Relaxed structures: WN2

A uniaxial stress strained WN2 along [1-100]. Positive strain is tensile. The atoms and the rest of the lattice relaxed, so that the only stress is the imposed one.

WN2 (P-6m2), relaxed in PBEsol (our DFT code):
{"group": "P-6m2", "cell": {"a": 2.896, "c": 3.889}, "sites": [["N", "2g", 0, 0, 0.1812], ["W", "1f", "2/3", "1/3", 0.5]]}

WN2 (P-6m2), relaxed in PBE (VASP):
{"group": "P-6m2", "cell": {"a": 2.924, "c": 3.915}, "sites": [["N", "2g", 0, 0, 0.1814], ["W", "1f", "2/3", "1/3", 0.5]]}

WN2 (P-6m2), relaxed in optB88-vdW (CP2K):
{"group": "P-6m2", "cell": {"a": 2.923, "c": 3.921}, "sites": [["N", "2g", 0, 0, 0.1842], ["W", "1f", "2/3", "1/3", 0.5]]}

WN2 (P-6m2), -1% uniaxial strain along [1-100], relaxed in PBEsol (our DFT code):
{"group": "Amm2", "cell": {"a": 3.895, "b": 2.904, "c": 4.966}, "sites": [["N", "4c", 0.1808, 0, 0.0002], ["W", "2b", 0.5, 0, 0.6663]]}

WN2 (P-6m2), -1% uniaxial strain along [1-100], relaxed in PBE (VASP):
{"group": "Amm2", "cell": {"a": 3.921, "b": 2.932, "c": 5.013}, "sites": [["N", "4c", 0.1809, 0, 0.0002], ["W", "2b", 0.5, 0, 0.6663]]}

WN2 (P-6m2), -1% uniaxial strain along [1-100], relaxed in r2SCAN (our DFT code):
{"group": "Amm2", "cell": {"a": 3.898, "b": 2.918, "c": 4.99}, "sites": [["N", "4c", 0.1815, 0, 0.0001], ["W", "2b", 0.5, 0, 0.6664]]}

WN2 (P-6m2), -1% uniaxial strain along [1-100], relaxed in optB88-vdW (CP2K):
{"group": "Amm2", "cell": {"a": 3.926, "b": 2.931, "c": 5.012}, "sites": [["N", "4c", 0.1838, 0, 0.0002], ["W", "2b", 0.5, 0, 0.6663]]}

WN2 (P-6m2), +1% uniaxial strain along [1-100], relaxed in PBEsol (our DFT code):
{"group": "Amm2", "cell": {"a": 3.883, "b": 2.889, "c": 5.066}, "sites": [["N", "4c", 0.1817, 0, 0.0001], ["W", "2b", 0.5, 0, 0.333]]}

WN2 (P-6m2), +1% uniaxial strain along [1-100], relaxed in PBE (VASP):
{"group": "Amm2", "cell": {"a": 3.909, "b": 2.916, "c": 5.114}, "sites": [["N", "4c", 0.1818, 0, 0.0002], ["W", "2b", 0.5, 0, 0.333]]}

WN2 (P-6m2), +1% uniaxial strain along [1-100], relaxed in r2SCAN (our DFT code):
{"group": "Amm2", "cell": {"a": 3.887, "b": 2.902, "c": 5.091}, "sites": [["N", "4c", 0.1824, 0, 0.0001], ["W", "2b", 0.5, 0, 0.3331]]}

WN2 (P-6m2), +1% uniaxial strain along [1-100], relaxed in optB88-vdW (CP2K):
{"group": "Amm2", "cell": {"a": 3.915, "b": 2.916, "c": 5.114}, "sites": [["N", "4c", 0.1846, 0, 0.0001], ["W", "2b", 0.5, 0, 0.3331]]}

WN2 (P-6m2), +2% uniaxial strain along [1-100], relaxed in PBEsol (our DFT code):
{"group": "Amm2", "cell": {"a": 3.877, "b": 2.882, "c": 5.116}, "sites": [["N", "4c", 0.1821, 0, 0.0003], ["W", "2b", 0.5, 0, 0.3328]]}

WN2 (P-6m2), +2% uniaxial strain along [1-100], relaxed in PBE (VASP):
{"group": "Amm2", "cell": {"a": 3.903, "b": 2.909, "c": 5.165}, "sites": [["N", "4c", 0.1823, 0, 0.0003], ["W", "2b", 0.5, 0, 0.3328]]}

WN2 (P-6m2), +2% uniaxial strain along [1-100], relaxed in r2SCAN (our DFT code):
{"group": "Amm2", "cell": {"a": 3.882, "b": 2.895, "c": 5.141}, "sites": [["N", "4c", 0.1828, 0, 0.0002], ["W", "2b", 0.5, 0, 0.3329]]}

WN2 (P-6m2), +2% uniaxial strain along [1-100], relaxed in optB88-vdW (CP2K):
{"group": "Amm2", "cell": {"a": 3.91, "b": 2.908, "c": 5.164}, "sites": [["N", "4c", 0.1851, 0, 0.0003], ["W", "2b", 0.5, 0, 0.3328]]}

WN2 (P-6m2), +2% uniaxial strain along [1-100], other dimensions held, relaxed in PBEsol (our DFT code):
{"group": "Amm2", "cell": {"a": 3.889, "b": 2.896, "c": 5.116}, "sites": [["N", "4c", 0.1822, 0, 0.0002], ["W", "2b", 0.5, 0, 0.3329]]}

WN2 (P-6m2), +2% uniaxial strain along [1-100], other dimensions held, relaxed in PBE (VASP):
{"group": "Amm2", "cell": {"a": 3.915, "b": 2.924, "c": 5.165}, "sites": [["N", "4c", 0.1824, 0, 0.0002], ["W", "2b", 0.5, 0, 0.3329]]}

WN2 (P-6m2), +2% uniaxial strain along [1-100], other dimensions held, relaxed in r2SCAN (our DFT code):
{"group": "Amm2", "cell": {"a": 3.893, "b": 2.91, "c": 5.141}, "sites": [["N", "4c", 0.1829, 0, 0.0002], ["W", "2b", 0.5, 0, 0.333]]}

WN2 (P-6m2), +2% uniaxial strain along [1-100], other dimensions held, relaxed in optB88-vdW (CP2K):
{"group": "Amm2", "cell": {"a": 3.921, "b": 2.923, "c": 5.164}, "sites": [["N", "4c", 0.1852, 0, 0.0002], ["W", "2b", 0.5, 0, 0.3329]]}
